Relaxed structures: PbSi9

Shear strain was applied to PbSi9 between [110] and [001]. The strain is the decrease of the right angle between them, in hundredths of a radian. Only the atoms relaxed in the strained cells.

PbSi9 (I-4), relaxed in r2SCAN (VASP):
{"group": "I-4", "cell": {"a": 8.798, "c": 5.577}, "sites": [["Pb", "2b", 0, 0, 0.5], ["Si", "2d", 0, 0.5, 0.75], ["Si", "8g", 0.1002, 0.6942, 0.0014], ["Si", "8g", 0.1089, 0.2156, 0.2226]]}

PbSi9 (I-4), +1.8% shear strain between [110] and [001], relaxed in r2SCAN (VASP):
10
Lattice="-6.2466 -2.8441 0 6.1964 -2.7321 0 0.0251 2.7881 6.2215" pbc="T T T"
Pb -0.035 -2.788 0.007
Si -2.053 -4.355 0.66
Si -3.726 -2.827 1.282
Si 0.659 -1.235 2.014
Si -1.283 -0.005 2.53
Si -3.119 -1.422 3.108
Si 1.251 -2.767 3.7
Si -0.644 1.54 4.198
Si 3.691 0.023 4.944
Si 2.01 -1.527 5.553

PbSi9 (I-4), +1.8% shear strain between [110] and [001], relaxed in PBE (Quantum ESPRESSO):
10
Lattice="-6.2855 -2.8629 0 6.235 -2.7502 0 0.0253 2.8066 6.2602" pbc="T T T"
Pb -0.035 -2.807 0.007
Si -2.072 -4.39 0.666
Si -3.746 -2.846 1.292
Si 0.665 -1.236 2.033
Si -1.293 -0.005 2.548
Si -3.138 -1.432 3.127
Si 1.26 -2.786 3.72
Si -0.651 1.557 4.218
Si 3.711 0.023 4.974
Si 2.029 -1.544 5.586

PbSi9 (I-4), +3.6% shear strain between [110] and [001], relaxed in r2SCAN (VASP):
10
Lattice="-6.2717 -2.9001 0 6.1713 -2.6762 0 0.0502 2.7881 6.2215" pbc="T T T"
Pb -0.069 -2.788 0.014
Si -2.087 -4.375 0.657
Si -3.756 -2.858 1.285
Si 0.653 -1.228 2.01
Si -1.286 -0.017 2.534
Si -3.126 -1.451 3.105
Si 1.223 -2.754 3.704
Si -0.625 1.533 4.194
Si 3.686 0.055 4.947
Si 2.001 -1.508 5.549

PbSi9 (I-4), +3.6% shear strain between [110] and [001], relaxed in PBE (Quantum ESPRESSO):
10
Lattice="-6.3107 -2.9193 0 6.2097 -2.6939 0 0.0505 2.8066 6.2602" pbc="T T T"
Pb -0.07 -2.807 0.013
Si -2.107 -4.41 0.663
Si -3.776 -2.877 1.295
Si 0.659 -1.229 2.028
Si -1.296 -0.018 2.552
Si -3.145 -1.46 3.124
Si 1.232 -2.772 3.724
Si -0.631 1.55 4.213
Si 3.706 0.055 4.977
Si 2.02 -1.525 5.582

PbSi9 (I-4), +5.4% shear strain between [110] and [001], relaxed in r2SCAN (VASP):
10
Lattice="-6.2968 -2.956 0 6.1462 -2.6202 0 0.0753 2.7881 6.2215" pbc="T T T"
Pb -0.104 -2.789 0.02
Si -2.122 -4.395 0.653
Si -3.785 -2.888 1.287
Si 0.648 -1.222 2.005
Si -1.29 -0.029 2.538
Si -3.134 -1.479 3.102
Si 1.194 -2.741 3.707
Si -0.605 1.526 4.19
Si 3.681 0.087 4.95
Si 1.993 -1.489 5.545

PbSi9 (I-4), +5.4% shear strain between [110] and [001], relaxed in PBE (Quantum ESPRESSO):
10
Lattice="-6.336 -2.9756 0 6.1844 -2.6375 0 0.0758 2.8066 6.2602" pbc="T T T"
Pb -0.105 -2.807 0.02
Si -2.141 -4.431 0.659
Si -3.806 -2.907 1.297
Si 0.654 -1.223 2.023
Si -1.3 -0.03 2.556
Si -3.153 -1.489 3.122
Si 1.203 -2.759 3.728
Si -0.611 1.543 4.209
Si 3.701 0.087 4.98
Si 2.012 -1.506 5.578
